Relaxed structures: TaIrCoAl

One point defect at a time was put into TaIrCoAl: Al vacancy; Al-on-Ta antisite; Co-on-Ta antisite. The perfect cell has 32 atoms. Its lattice was held, and the atoms relaxed.

TaIrCoAl (P4mm), relaxed in r2SCAN:
{"group": "P4mm", "cell": {"a": 2.851, "c": 6.715}, "sites": [["Al", "1a", 0, 0, 0.9871], ["Co", "1b", 0.5, 0.5, 0.7738], ["Ir", "1b", 0.5, 0.5, 0.2262], ["Ta", "1a", 0, 0, 0.5129]]}

TaIrCoAl (P4mm), relaxed in r2SCAN+rVV10:
{"group": "P4mm", "cell": {"a": 2.843, "c": 6.699}, "sites": [["Al", "1a", 0, 0, 0.9869], ["Co", "1b", 0.5, 0.5, 0.7739], ["Ir", "1b", 0.5, 0.5, 0.2263], ["Ta", "1a", 0, 0, 0.513]]}

A neutral Al vacancy in TaIrCoAl (P4mm), 32-atom cell, relaxed in r2SCAN:
{"group": "I4mm", "cell": {"a": 8.063, "c": 13.429}, "sites": [["Al", "2a", 0, 0, 0.5077], ["Al", "4b", 0, 0.5, 0.0059], ["Al", "8c", 0.2454, 0.2454, 0.0057], ["Co", "8d", 0, 0.2496, 0.6146], ["Co", "8d", 0, 0.2497, 0.1149], ["Ir", "8d", 0, 0.2481, 0.8844], ["Ir", "8d", 0, 0.2492, 0.3875], ["Ta", "2a", 0, 0, 0.242], ["Ta", "2a", 0, 0, 0.7463], ["Ta", "4b", 0, 0.5, 0.2458], ["Ta", "8c", 0.2475, 0.2475, 0.2414]]}

A neutral Al vacancy in TaIrCoAl (P4mm), 32-atom cell, relaxed in PBEsol:
{"group": "I4mm", "cell": {"a": 8.036, "c": 13.402}, "sites": [["Al", "2a", 0, 0, 0.5077], ["Al", "4b", 0, 0.5, 0.0065], ["Al", "8c", 0.245, 0.245, 0.0062], ["Co", "8d", 0, 0.2485, 0.1156], ["Co", "8d", 0, 0.2496, 0.6146], ["Ir", "8d", 0, 0.2478, 0.884], ["Ir", "8d", 0, 0.2494, 0.3867], ["Ta", "2a", 0, 0, 0.2426], ["Ta", "2a", 0, 0, 0.7451], ["Ta", "4b", 0, 0.5, 0.245], ["Ta", "8c", 0.2483, 0.2483, 0.2417]]}

A neutral Al vacancy in TaIrCoAl (P4mm), 32-atom cell, relaxed in r2SCAN+rVV10:
{"group": "I4mm", "cell": {"a": 8.041, "c": 13.398}, "sites": [["Al", "2a", 0, 0, 0.5078], ["Al", "4b", 0, 0.5, 0.006], ["Al", "8c", 0.2454, 0.2454, 0.0059], ["Co", "8d", 0, 0.2493, 0.1147], ["Co", "8d", 0, 0.2496, 0.6145], ["Ir", "8d", 0, 0.2479, 0.8846], ["Ir", "8d", 0, 0.2492, 0.3874], ["Ta", "2a", 0, 0, 0.2419], ["Ta", "2a", 0, 0, 0.746], ["Ta", "4b", 0, 0.5, 0.2456], ["Ta", "8c", 0.2477, 0.2477, 0.2416]]}

A neutral Al-on-Ta antisite in TaIrCoAl (P4mm), 32-atom cell, relaxed in r2SCAN:
{"group": "I4mm", "cell": {"a": 8.063, "c": 13.429}, "sites": [["Al", "2a", 0, 0, 0.0059], ["Al", "2a", 0, 0, 0.246], ["Al", "2a", 0, 0, 0.5066], ["Al", "4b", 0, 0.5, 0.0054], ["Al", "8c", 0.249, 0.249, 0.0067], ["Co", "8d", 0, 0.2483, 0.1161], ["Co", "8d", 0, 0.2496, 0.6137], ["Ir", "8d", 0, 0.2487, 0.3857], ["Ir", "8d", 0, 0.2492, 0.8854], ["Ta", "2a", 0, 0, 0.7405], ["Ta", "4b", 0, 0.5, 0.2432], ["Ta", "8c", 0.2483, 0.2483, 0.2433]]}

A neutral Al-on-Ta antisite in TaIrCoAl (P4mm), 32-atom cell, relaxed in PBEsol:
{"group": "I4mm", "cell": {"a": 8.036, "c": 13.402}, "sites": [["Al", "2a", 0, 0, 0.0062], ["Al", "2a", 0, 0, 0.2461], ["Al", "2a", 0, 0, 0.5069], ["Al", "4b", 0, 0.5, 0.0059], ["Al", "8c", 0.249, 0.249, 0.007], ["Co", "8d", 0, 0.2479, 0.1167], ["Co", "8d", 0, 0.2498, 0.6142], ["Ir", "8d", 0, 0.2488, 0.3849], ["Ir", "8d", 0, 0.2492, 0.8847], ["Ta", "2a", 0, 0, 0.7405], ["Ta", "4b", 0, 0.5, 0.2432], ["Ta", "8c", 0.249, 0.249, 0.243]]}

A neutral Al-on-Ta antisite in TaIrCoAl (P4mm), 32-atom cell, relaxed in r2SCAN+rVV10:
{"group": "I4mm", "cell": {"a": 8.041, "c": 13.398}, "sites": [["Al", "2a", 0, 0, 0.0062], ["Al", "2a", 0, 0, 0.2457], ["Al", "2a", 0, 0, 0.5067], ["Al", "4b", 0, 0.5, 0.0056], ["Al", "8c", 0.249, 0.249, 0.0068], ["Co", "8d", 0, 0.2483, 0.116], ["Co", "8d", 0, 0.2496, 0.6136], ["Ir", "8d", 0, 0.2487, 0.3856], ["Ir", "8d", 0, 0.2492, 0.8855], ["Ta", "2a", 0, 0, 0.7406], ["Ta", "4b", 0, 0.5, 0.2432], ["Ta", "8c", 0.2485, 0.2485, 0.2433]]}

A neutral Co-on-Ta antisite in TaIrCoAl (P4mm), 32-atom cell, relaxed in r2SCAN:
{"group": "I4mm", "cell": {"a": 8.063, "c": 13.429}, "sites": [["Al", "2a", 0, 0, 0.0028], ["Al", "2a", 0, 0, 0.5104], ["Al", "4b", 0, 0.5, 0.0057], ["Al", "8c", 0.2488, 0.2488, 0.0065], ["Co", "2a", 0, 0, 0.2467], ["Co", "8d", 0, 0.2452, 0.1136], ["Co", "8d", 0, 0.2491, 0.6176], ["Ir", "8d", 0, 0.246, 0.3875], ["Ir", "8d", 0, 0.2498, 0.8818], ["Ta", "2a", 0, 0, 0.7417], ["Ta", "4b", 0, 0.5, 0.2429], ["Ta", "8c", 0.234, 0.234, 0.2433]]}

A neutral Co-on-Ta antisite in TaIrCoAl (P4mm), 32-atom cell, relaxed in PBEsol:
{"group": "I4mm", "cell": {"a": 8.036, "c": 13.402}, "sites": [["Al", "2a", 0, 0, 0.0027], ["Al", "2a", 0, 0, 0.5108], ["Al", "4b", 0, 0.5, 0.0062], ["Al", "8c", 0.2488, 0.2488, 0.0069], ["Co", "2a", 0, 0, 0.247], ["Co", "8d", 0, 0.2445, 0.1142], ["Co", "8d", 0, 0.2495, 0.6183], ["Ir", "8d", 0, 0.2461, 0.3868], ["Ir", "8d", 0, 0.2499, 0.881], ["Ta", "2a", 0, 0, 0.7409], ["Ta", "4b", 0, 0.5, 0.2425], ["Ta", "8c", 0.2341, 0.2341, 0.2431]]}

A neutral Co-on-Ta antisite in TaIrCoAl (P4mm), 32-atom cell, relaxed in r2SCAN+rVV10:
{"group": "I4mm", "cell": {"a": 8.041, "c": 13.398}, "sites": [["Al", "2a", 0, 0, 0.003], ["Al", "2a", 0, 0, 0.5105], ["Al", "4b", 0, 0.5, 0.0059], ["Al", "8c", 0.2488, 0.2488, 0.0066], ["Co", "2a", 0, 0, 0.2467], ["Co", "8d", 0, 0.2451, 0.1136], ["Co", "8d", 0, 0.2491, 0.6175], ["Ir", "8d", 0, 0.246, 0.3874], ["Ir", "8d", 0, 0.2498, 0.8818], ["Ta", "2a", 0, 0, 0.7417], ["Ta", "4b", 0, 0.5, 0.2428], ["Ta", "8c", 0.2342, 0.2342, 0.2432]]}
